Relaxed structures: GaSnBi

Biaxial strain was applied to GaSnBi in the (100) plane. Positive strain is tensile. The atoms and the rest of the lattice relaxed, so that the only stress is the imposed one.

GaSnBi (I4mm), relaxed in r2SCAN:
{"group": "I4mm", "cell": {"a": 3.563, "c": 12.186}, "sites": [["Bi", "2a", 0, 0, 0.3453], ["Ga", "2a", 0, 0, 0.9999], ["Sn", "2a", 0, 0, 0.6358]]}

GaSnBi (I4mm), relaxed in PBEsol:
{"group": "I4mm", "cell": {"a": 3.525, "c": 12.011}, "sites": [["Bi", "2a", 0, 0, 0.3401], ["Ga", "2a", 0, 0, 0.9996], ["Sn", "2a", 0, 0, 0.6414]]}

GaSnBi (I4mm), relaxed in HSE06:
{"group": "I4mm", "cell": {"a": 3.539, "c": 12.258}, "sites": [["Bi", "2a", 0, 0, 0.3384], ["Ga", "2a", 0, 0, 0.0001], ["Sn", "2a", 0, 0, 0.6425]]}

GaSnBi (I4mm), -1% biaxial strain in the (100) plane, relaxed in r2SCAN:
{"group": "Imm2", "cell": {"a": 3.527, "b": 3.614, "c": 12.065}, "sites": [["Bi", "2a", 0, 0, 0.6549], ["Ga", "2a", 0, 0, 0.0001], ["Sn", "2a", 0, 0, 0.364]]}

GaSnBi (I4mm), -1% biaxial strain in the (100) plane, relaxed in PBEsol:
{"group": "Imm2", "cell": {"a": 3.49, "b": 3.577, "c": 11.891}, "sites": [["Bi", "2a", 0, 0, 0.6605], ["Ga", "2a", 0, 0, 0.0003], ["Sn", "2a", 0, 0, 0.3583]]}

GaSnBi (I4mm), -1% biaxial strain in the (100) plane, relaxed in HSE06:
{"group": "Imm2", "cell": {"a": 3.503, "b": 3.571, "c": 12.138}, "sites": [["Bi", "2a", 0, 0, 0.6612], ["Ga", "2a", 0, 0, 0.0002], ["Sn", "2a", 0, 0, 0.3576]]}

GaSnBi (I4mm), -0.5% biaxial strain in the (100) plane, relaxed in r2SCAN:
{"group": "Imm2", "cell": {"a": 3.545, "b": 3.581, "c": 12.126}, "sites": [["Bi", "2a", 0, 0, 0.6552], ["Ga", "2a", 0, 0, 0.0001], ["Sn", "2a", 0, 0, 0.3638]]}

GaSnBi (I4mm), -0.5% biaxial strain in the (100) plane, relaxed in PBEsol:
{"group": "Imm2", "cell": {"a": 3.507, "b": 3.55, "c": 11.951}, "sites": [["Bi", "2a", 0, 0, 0.6601], ["Ga", "2a", 0, 0, 0.0004], ["Sn", "2a", 0, 0, 0.3585]]}

GaSnBi (I4mm), -0.5% biaxial strain in the (100) plane, relaxed in HSE06:
{"group": "Imm2", "cell": {"a": 3.521, "b": 3.558, "c": 12.2}, "sites": [["Bi", "2a", 0, 0, 0.6614], ["Ga", "2a", 0, 0, 0.0001], ["Sn", "2a", 0, 0, 0.3576]]}

GaSnBi (I4mm), +0.5% biaxial strain in the (100) plane, relaxed in r2SCAN:
{"group": "Imm2", "cell": {"a": 3.543, "b": 3.58, "c": 12.248}, "sites": [["Bi", "2a", 0, 0, 0.3455], ["Ga", "2a", 0, 0, 0.9999], ["Sn", "2a", 0, 0, 0.6356]]}

GaSnBi (I4mm), +0.5% biaxial strain in the (100) plane, relaxed in PBEsol:
{"group": "Imm2", "cell": {"a": 3.502, "b": 3.543, "c": 12.071}, "sites": [["Bi", "2a", 0, 0, 0.3401], ["Ga", "2a", 0, 0, 0.9995], ["Sn", "2a", 0, 0, 0.6414]]}

GaSnBi (I4mm), +0.5% biaxial strain in the (100) plane, relaxed in HSE06:
{"group": "Imm2", "cell": {"a": 3.524, "b": 3.557, "c": 12.322}, "sites": [["Bi", "2a", 0, 0, 0.3384], ["Ga", "2a", 0, 0, 0.0001], ["Sn", "2a", 0, 0, 0.6425]]}

GaSnBi (I4mm), +1% biaxial strain in the (100) plane, relaxed in r2SCAN:
{"group": "Imm2", "cell": {"a": 3.527, "b": 3.598, "c": 12.309}, "sites": [["Bi", "2a", 0, 0, 0.346], ["Ga", "2a", 0, 0, 0.9999], ["Sn", "2a", 0, 0, 0.6352]]}

GaSnBi (I4mm), +1% biaxial strain in the (100) plane, relaxed in PBEsol:
{"group": "Imm2", "cell": {"a": 3.482, "b": 3.56, "c": 12.132}, "sites": [["Bi", "2a", 0, 0, 0.34], ["Ga", "2a", 0, 0, 0.9995], ["Sn", "2a", 0, 0, 0.6415]]}

GaSnBi (I4mm), +1% biaxial strain in the (100) plane, relaxed in HSE06:
{"group": "Imm2", "cell": {"a": 3.515, "b": 3.574, "c": 12.384}, "sites": [["Bi", "2a", 0, 0, 0.3382], ["Ga", "2a", 0, 0, 0.0001], ["Sn", "2a", 0, 0, 0.6427]]}

GaSnBi (I4mm), +1% biaxial strain in the (100) plane, other dimensions held, relaxed in r2SCAN:
{"group": "Imm2", "cell": {"a": 3.563, "b": 3.598, "c": 12.309}, "sites": [["Bi", "2a", 0, 0, 0.347], ["Ga", "2a", 0, 0, 0.9998], ["Sn", "2a", 0, 0, 0.6341]]}

GaSnBi (I4mm), +1% biaxial strain in the (100) plane, other dimensions held, relaxed in PBEsol:
{"group": "Imm2", "cell": {"a": 3.525, "b": 3.56, "c": 12.132}, "sites": [["Bi", "2a", 0, 0, 0.3404], ["Ga", "2a", 0, 0, 0.9995], ["Sn", "2a", 0, 0, 0.6411]]}

GaSnBi (I4mm), +1% biaxial strain in the (100) plane, other dimensions held, relaxed in HSE06:
{"group": "Imm2", "cell": {"a": 3.539, "b": 3.574, "c": 12.384}, "sites": [["Bi", "2a", 0, 0, 0.3385], ["Ga", "2a", 0, 0, 0.0001], ["Sn", "2a", 0, 0, 0.6424]]}
